Relaxed structures: ZrNi2Si2

In ZrNi2Si2, every Zr atom was replaced by Ti, Nb or Ta. Each began in the structure of ZrNi2Si2, and the atoms and the lattice relaxed within its symmetry.

ZrNi2Si2 (I4/mmm), relaxed in OFR2 (VASP):
{"group": "I4/mmm", "cell": {"a": 3.736, "c": 9.636}, "sites": [["Ni", "4d", 0, 0.5, 0.25], ["Si", "4e", 0, 0, 0.3798], ["Zr", "2a", 0, 0, 0]]}

TiNi2Si2 (I4/mmm), relaxed in OFR2 (VASP):
{"group": "I4/mmm", "cell": {"a": 3.58, "c": 9.873}, "sites": [["Ni", "4d", 0, 0.5, 0.25], ["Si", "4e", 0, 0, 0.3857], ["Ti", "2a", 0, 0, 0]]}

TiNi2Si2 (I4/mmm), relaxed in HSEsol (our DFT code):
{"group": "I4/mmm", "cell": {"a": 3.555, "c": 9.776}, "sites": [["Ni", "4d", 0, 0.5, 0.25], ["Si", "4e", 0, 0, 0.385], ["Ti", "2a", 0, 0, 0]]}

NbNi2Si2 (I4/mmm), relaxed in OFR2 (VASP):
{"group": "I4/mmm", "cell": {"a": 3.574, "c": 9.923}, "sites": [["Nb", "2a", 0, 0, 0], ["Ni", "4d", 0, 0.5, 0.25], ["Si", "4e", 0, 0, 0.3843]]}

NbNi2Si2 (I4/mmm), relaxed in HSEsol (our DFT code):
{"group": "I4/mmm", "cell": {"a": 3.555, "c": 9.815}, "sites": [["Nb", "2a", 0, 0, 0], ["Ni", "4d", 0, 0.5, 0.25], ["Si", "4e", 0, 0, 0.3831]]}

TaNi2Si2 (I4/mmm), relaxed in OFR2 (VASP):
{"group": "I4/mmm", "cell": {"a": 3.565, "c": 9.903}, "sites": [["Ni", "4d", 0, 0.5, 0.25], ["Si", "4e", 0, 0, 0.3847], ["Ta", "2a", 0, 0, 0]]}

NbNi2Si2 (I4/mmm), held on the lattice of ZrNi2Si2, relaxed in r2SCAN (our DFT code):
{"group": "I4/mmm", "cell": {"a": 3.751, "c": 9.642}, "sites": [["Nb", "2a", 0, 0, 0], ["Ni", "4d", 0, 0.5, 0.25], ["Si", "4e", 0, 0, 0.3794]]}

NbNi2Si2 (I4/mmm), held on the lattice of ZrNi2Si2, relaxed in PBEsol (our DFT code):
{"group": "I4/mmm", "cell": {"a": 3.73, "c": 9.636}, "sites": [["Nb", "2a", 0, 0, 0], ["Ni", "4d", 0, 0.5, 0.25], ["Si", "4e", 0, 0, 0.3798]]}

NbNi2Si2 (I4/mmm), held on the lattice of ZrNi2Si2, relaxed in OFR2 (VASP):
{"group": "I4/mmm", "cell": {"a": 3.736, "c": 9.636}, "sites": [["Nb", "2a", 0, 0, 0], ["Ni", "4d", 0, 0.5, 0.25], ["Si", "4e", 0, 0, 0.3799]]}

NbNi2Si2 (I4/mmm), held on the lattice of ZrNi2Si2, relaxed in HSE06 (our DFT code):
{"group": "I4/mmm", "cell": {"a": 3.759, "c": 9.554}, "sites": [["Nb", "2a", 0, 0, 0], ["Ni", "4d", 0, 0.5, 0.25], ["Si", "4e", 0, 0, 0.3781]]}

NbNi2Si2 (I4/mmm), held on the lattice of ZrNi2Si2, relaxed in HSEsol (our DFT code):
{"group": "I4/mmm", "cell": {"a": 3.732, "c": 9.491}, "sites": [["Nb", "2a", 0, 0, 0], ["Ni", "4d", 0, 0.5, 0.25], ["Si", "4e", 0, 0, 0.3778]]}
